Relaxed structures: HfZrSe4

One point defect at a time was put into HfZrSe4: Se vacancy (next to 1 Hf and 2 Zr); Zr vacancy; Hf vacancy. The perfect cell has 30 atoms. Its lattice was held, and the atoms relaxed.

A neutral Se vacancy (next to 1 Hf and 2 Zr) in HfZrSe4 (I-4m2), 30-atom cell, relaxed in PBEsol (GPAW):
29
Lattice="5.4473 2.6364 7.9091 5.4473 -7.9091 2.6364 5.4473 7.9091 -2.6364" pbc="T T T"
Hf 0.082 -0.006 0.003
Se 5.474 2.643 -0.049
Se 8.293 5.324 -0.032
Se 8.254 0.118 0.136
Zr 8.117 2.757 0.079
Se 8.112 -2.902 2.558
Zr 2.707 0 2.636
Se 5.415 0 2.636
Se 10.971 0 2.636
Hf 5.504 2.637 2.623
Se 5.314 -5.293 2.738
Hf 5.504 -2.637 2.65
Se 8.112 2.902 2.715
Se 10.922 5.266 2.685
Se 8.119 7.902 2.675
Se 8.254 -0.118 5.137
Zr 8.117 -2.757 5.193
Se 10.761 -2.617 5.171
Se 10.636 7.837 5.239
Se 8.293 -5.324 5.304
Hf 10.977 0.006 5.27
Zr 8.016 2.322 5.266
Se 10.636 2.708 5.307
Se 5.448 2.828 5.281
Hf 11.294 5.273 5.273
Se 8.325 -2.636 7.909
Se 10.895 -0.192 7.901
Zr 13.463 0.315 7.916
Se 8.119 2.644 7.87

A neutral Zr vacancy in HfZrSe4 (I-4m2), 30-atom cell, spin-polarized, relaxed in PBEsol (GPAW):
{"group": "I-4", "cell": {"a": 11.79, "c": 10.895}, "sites": [["Hf", "2d", 0, 0.5, 0.75], ["Hf", "8g", 0.0951, 0.8042, 0.2496], ["Se", "4e", 0, 0, 0.2584], ["Se", "4f", 0, 0.5, 0.5069], ["Se", "8g", 0.0985, 0.2997, 0.7437], ["Se", "8g", 0.0994, 0.7961, 0.4927], ["Se", "8g", 0.1005, 0.3016, 0.2541], ["Se", "8g", 0.1032, 0.8088, 0.0109], ["Zr", "8g", 0.1129, 0.3036, 0.498]]}

A neutral Hf vacancy in HfZrSe4 (I-4m2), 30-atom cell, relaxed in PBEsol (GPAW):
{"group": "I-4", "cell": {"a": 11.79, "c": 10.895}, "sites": [["Hf", "8g", 0.1048, 0.3012, 0.004], ["Se", "4e", 0, 0, 0.2648], ["Se", "4f", 0, 0.5, 0.5039], ["Se", "8g", 0.0896, 0.2963, 0.7591], ["Se", "8g", 0.0977, 0.8055, 0.0114], ["Se", "8g", 0.1019, 0.2985, 0.2469], ["Se", "8g", 0.1152, 0.8034, 0.4973], ["Zr", "2d", 0, 0.5, 0.75], ["Zr", "8g", 0.0954, 0.8048, 0.2598]]}
